Relaxed structures: BaCuSi

Films of BaCuSi with (11-20) faces were cut to different thicknesses. Each has the bulk's composition, and bare surfaces. Indices refer to the conventional cell of the ordered crystal (P-6m2). The in-plane lattice was held at the bulk's, and all atoms relaxed.

BaCuSi (P-6m2), relaxed in r2SCAN+SOC (our DFT code):
{"group": "P-6m2", "cell": {"a": 4.155, "c": 5.038}, "sites": [["Ba", "1a", 0, 0, 0], ["Cu", "1d", "1/3", "2/3", 0.5], ["Si", "1f", "2/3", "1/3", 0.5]]}

The (11-20) surface of BaCuSi (P-6m2), 6.2 Å film, relaxed in r2SCAN (our DFT code):
9
Lattice="5.0429 0 0 0 7.1957 0 0 0 17.1149" pbc="T T F"
Ba 0 3.615 6.35
Si 2.521 5.997 6.638
Cu 2.521 1.06 6.863
Ba 0 0.013 8.557
Si 2.521 2.588 8.557
Cu 2.521 4.839 8.557
Cu 2.521 1.06 10.252
Si 2.521 5.997 10.476
Ba 0 3.615 10.765

The (11-20) surface of BaCuSi (P-6m2), 6.2 Å film, relaxed in PBEsol (Quantum ESPRESSO):
9
Lattice="4.9509 0 0 0 7.1191 0 0 0 17.1149" pbc="T T F"
Ba 0 3.557 6.37
Si 2.475 5.926 6.621
Cu 2.475 1.063 6.839
Ba 0 0.015 8.557
Si 2.475 2.565 8.557
Cu 2.475 4.805 8.557
Cu 2.475 1.063 10.276
Si 2.475 5.926 10.494
Ba 0 3.557 10.745

The (11-20) surface of BaCuSi (P-6m2), 6.2 Å film, relaxed in r2SCAN+SOC (our DFT code):
9
Lattice="5.0376 0 0 0 7.1972 0 0 0 17.1149" pbc="T T F"
Ba 0 3.616 6.349
Si 2.519 5.997 6.637
Cu 2.519 1.06 6.863
Ba 0 0.014 8.557
Si 2.519 2.59 8.557
Cu 2.519 4.84 8.557
Cu 2.519 1.06 10.252
Si 2.519 5.997 10.478
Ba 0 3.616 10.766

The (11-20) surface of BaCuSi (P-6m2), 8.2 Å film, relaxed in r2SCAN (our DFT code):
12
Lattice="5.0429 0 0 0 7.1957 0 0 0 19.1724" pbc="T T F"
Ba 0 3.625 6.287
Si 2.521 5.931 6.555
Cu 2.521 1.014 6.83
Ba 0 0.039 8.536
Si 2.521 2.526 8.578
Cu 2.521 4.854 8.556
Cu 2.521 1.256 10.617
Ba 0 3.637 10.636
Si 2.521 6.124 10.594
Cu 2.521 4.612 12.342
Si 2.521 2.334 12.617
Ba 0 0.027 12.885

The (11-20) surface of BaCuSi (P-6m2), 8.2 Å film, relaxed in PBEsol (Quantum ESPRESSO):
12
Lattice="4.9509 0 0 0 7.1191 0 0 0 19.1724" pbc="T T F"
Ba 0 3.566 6.33
Si 2.475 5.863 6.565
Cu 2.475 1.018 6.817
Ba 0 0.041 8.546
Si 2.475 2.5 8.581
Cu 2.475 4.81 8.572
Cu 2.475 1.251 10.6
Ba 0 3.6 10.626
Si 2.475 6.059 10.591
Cu 2.475 4.577 12.355
Si 2.475 2.304 12.608
Ba 0 0.007 12.842

The (11-20) surface of BaCuSi (P-6m2), 8.2 Å film, relaxed in r2SCAN+SOC (our DFT code):
12
Lattice="5.0376 0 0 0 7.1972 0 0 0 19.1724" pbc="T T F"
Ba 0 3.625 6.285
Si 2.519 5.932 6.555
Cu 2.519 1.014 6.829
Ba 0 0.038 8.537
Si 2.519 2.527 8.575
Cu 2.519 4.856 8.557
Cu 2.519 1.257 10.615
Ba 0 3.637 10.636
Si 2.519 6.126 10.597
Cu 2.519 4.612 12.343
Si 2.519 2.334 12.617
Ba 0 0.027 12.888

The (11-20) surface of BaCuSi (P-6m2), 10.3 Å film, relaxed in r2SCAN (our DFT code):
15
Lattice="5.0429 0 0 0 7.1957 0 0 0 21.2299" pbc="T T F"
Ba 0 3.617 6.274
Si 2.521 5.933 6.58
Cu 2.521 1.004 6.858
Ba 0 0.015 8.542
Si 2.521 2.513 8.581
Cu 2.521 4.825 8.563
Cu 2.521 1.259 10.615
Ba 0 3.652 10.615
Si 2.521 6.049 10.615
Si 2.521 2.513 12.649
Ba 0 0.015 12.688
Cu 2.521 4.825 12.667
Cu 2.521 1.004 14.372
Si 2.521 5.933 14.65
Ba 0 3.617 14.956

The (11-20) surface of BaCuSi (P-6m2), 10.3 Å film, relaxed in PBEsol (Quantum ESPRESSO):
15
Lattice="4.9509 0 0 0 7.1191 0 0 0 21.2299" pbc="T T F"
Ba 0 3.559 6.326
Si 2.475 5.869 6.586
Cu 2.475 1.011 6.855
Ba 0 0.014 8.563
Si 2.475 2.486 8.602
Cu 2.475 4.781 8.574
Cu 2.475 1.241 10.615
Ba 0 3.612 10.615
Si 2.475 5.978 10.615
Si 2.475 2.486 12.628
Ba 0 0.014 12.667
Cu 2.475 4.781 12.656
Cu 2.475 1.011 14.375
Si 2.475 5.869 14.644
Ba 0 3.559 14.904

The (11-20) surface of BaCuSi (P-6m2), 10.3 Å film, relaxed in r2SCAN+SOC (our DFT code):
15
Lattice="5.0376 0 0 0 7.1972 0 0 0 21.2299" pbc="T T F"
Ba 0 3.618 6.274
Si 2.519 5.935 6.579
Cu 2.519 1.005 6.856
Ba 0 0.015 8.542
Si 2.519 2.512 8.581
Cu 2.519 4.826 8.561
Cu 2.519 1.258 10.615
Ba 0 3.652 10.615
Si 2.519 6.048 10.615
Si 2.519 2.512 12.649
Ba 0 0.015 12.688
Cu 2.519 4.826 12.669
Cu 2.519 1.005 14.373
Si 2.519 5.935 14.651
Ba 0 3.618 14.956

The (11-20) surface of BaCuSi (P-6m2), 12.3 Å film, relaxed in r2SCAN (our DFT code):
18
Lattice="5.0429 0 0 0 7.1957 0 0 0 23.2874" pbc="T T F"
Ba 0 3.58 6.243
Si 2.521 5.901 6.549
Cu 2.521 0.98 6.837
Ba 0 0.005 8.52
Si 2.521 2.517 8.546
Cu 2.521 4.833 8.563
Cu 2.521 1.258 10.601
Ba 0 3.654 10.597
Si 2.521 6.053 10.619
Ba 0 0.056 12.691
Si 2.521 2.456 12.669
Cu 2.521 4.856 12.687
Cu 2.521 1.235 14.725
Si 2.521 6.115 14.742
Ba 0 3.603 14.767
Cu 2.521 4.578 16.451
Si 2.521 2.303 16.738
Ba 0 7.178 17.044

The (11-20) surface of BaCuSi (P-6m2), 12.3 Å film, relaxed in PBEsol (Quantum ESPRESSO):
18
Lattice="4.9509 0 0 0 7.1191 0 0 0 23.2874" pbc="T T F"
Ba 0 3.522 6.3
Si 2.475 5.831 6.563
Cu 2.475 0.984 6.836
Ba 0 0.005 8.547
Si 2.475 2.491 8.569
Cu 2.475 4.791 8.585
Cu 2.475 1.246 10.605
Ba 0 3.617 10.607
Si 2.475 5.989 10.631
Ba 0 0.058 12.68
Si 2.475 2.429 12.656
Cu 2.475 4.806 12.683
Cu 2.475 1.232 14.702
Ba 0 3.564 14.741
Si 2.475 6.05 14.719
Cu 2.475 4.544 16.451
Si 2.475 2.271 16.724
Ba 0 7.081 16.987

The (11-20) surface of BaCuSi (P-6m2), 12.3 Å film, relaxed in r2SCAN+SOC (our DFT code):
18
Lattice="5.0376 0 0 0 7.1972 0 0 0 23.2874" pbc="T T F"
Ba 0 3.584 6.244
Si 2.519 5.906 6.549
Cu 2.519 0.984 6.835
Ba 0 0.006 8.521
Si 2.519 2.517 8.548
Cu 2.519 4.834 8.56
Cu 2.519 1.254 10.6
Ba 0 3.653 10.597
Si 2.519 6.051 10.62
Ba 0 0.055 12.691
Si 2.519 2.452 12.667
Cu 2.519 4.852 12.687
Cu 2.519 1.235 14.727
Si 2.519 6.116 14.739
Ba 0 3.605 14.767
Cu 2.519 4.583 16.452
Si 2.519 2.307 16.738
Ba 0 7.182 17.043
